Computed properties of HgSnN2 (P3m1)

The starting structure is that of InN (P6_3mc), with In replaced by equal parts of Hg and Sn in one ordered arrangement.

PBEsol: plane-wave DFT (GPAW), gave the structure
PET-OMat-S: machine-learned potential, relaxed for itself

Computing times, on virtual CPUs of a shared server
Method | k-points | One run
PBEsol (GPAW) | 13×13×7 | 3.5 min on 2 CPUs
PET-OMat-S | n/a | under 1 s on 1 CPU
One run is the wall time to compute the 4-atom cell from scratch, at fixed geometry with those k-points, plus any analysis of its bands, orbitals and charges, which differs between methods.

The density of states is a broadened average over interpolated bands, and can be 20% or more from the value at the Fermi level itself. The Fermi velocity is from interpolated bands, which at times puts it 10 to 20% too low.

Trigonal, P3m1 (No. 156), with a = 3.529 Å, c = 5.985 Å
N 1b (1/3, 2/3, 0.893), 1a (0, 0, 0.350)
Sn 1a (0, 0, 0.014)
Hg 1b (1/3, 2/3, 0.503)

At 0 K, PET-OMat-S finds no imaginary vibration in a supercell of 32 atoms. In PBEsol it is unstable against its elements.

Property | PBEsol | PET-OMat-S
Formation energy (eV/atom) | 0.598 | 0.675
Volume per atom (Å³) | 16.14 | 16.96
Bulk modulus (GPa) | n/a | 98
Density of states at E_F (states/eV per atom) | 0.25 | n/a
Mean Fermi velocity (10⁵ m/s) | 1.7 | n/a

It has no band gap in PBEsol.